Relaxed structures: Ta2S5

Films of Ta2S5 with (010) faces were cut to different thicknesses. Each has the bulk's composition, and bare surfaces. The in-plane lattice was held at the bulk's, and all atoms relaxed.

Ta2S5 (Pmmn), relaxed in PBEsol (GPAW):
{"group": "Pmmn", "origin": 2, "cell": {"a": 4.612, "b": 14.911, "c": 5.194}, "sites": [["S", "2a", 0.25, 0.25, 0.0163], ["S", "4e", 0.25, 0.0996, 0.4755], ["S", "4e", 0.25, 0.568, 0.9829], ["Ta", "4e", 0.25, 0.0991, 0.8901]]}

The (010) surface of Ta2S5 (Pmmn), 7.3 Å film, relaxed in PBEsol (GPAW):
7
Lattice="5.1118 0 0 0 4.622 0 0 0 18.2349" pbc="T T F"
S 0.06 0 6.218
S 2.511 2.311 6.776
Ta 4.685 2.311 6.874
S 0.055 2.311 9.117
Ta 4.685 2.311 11.361
S 2.511 2.311 11.459
S 0.06 0 12.017

The (010) surface of Ta2S5 (Pmmn), 14.6 Å film, relaxed in PBEsol (GPAW):
14
Lattice="5.1118 0 0 0 4.622 0 0 0 25.5282" pbc="T T F"
S 0.22 0 6.189
S 2.642 2.311 6.487
Ta 4.812 2.311 6.745
S 0.1 2.311 8.994
S 2.413 2.311 11.201
Ta 4.578 2.311 11.254
S 0.063 0 11.792
S 5.048 2.311 13.736
Ta 0.534 0 14.274
S 2.699 0 14.327
S 5.012 0 16.534
Ta 0.3 0 18.783
S 2.47 0 19.041
S 4.892 2.311 19.339

The (010) surface of Ta2S5 (Pmmn), 21.9 Å film, relaxed in PBEsol (GPAW):
21
Lattice="5.1118 0 0 0 4.622 0 0 0 32.8214" pbc="T T F"
S 0.178 0 6.106
S 2.606 2.311 6.382
Ta 4.778 2.311 6.664
S 0.045 2.311 8.909
S 2.368 2.311 11.113
Ta 4.531 2.311 11.182
S 0.043 0 11.654
S 4.967 2.311 13.671
Ta 0.499 0 14.149
S 2.66 0 14.148
S 5.003 0 16.411
Ta 0.499 0 18.673
S 2.66 0 18.673
S 4.967 2.311 19.151
S 0.043 0 21.168
Ta 4.531 2.311 21.64
S 2.368 2.311 21.708
S 0.045 2.311 23.912
Ta 4.778 2.311 26.157
S 2.606 2.311 26.439
S 0.178 0 26.716
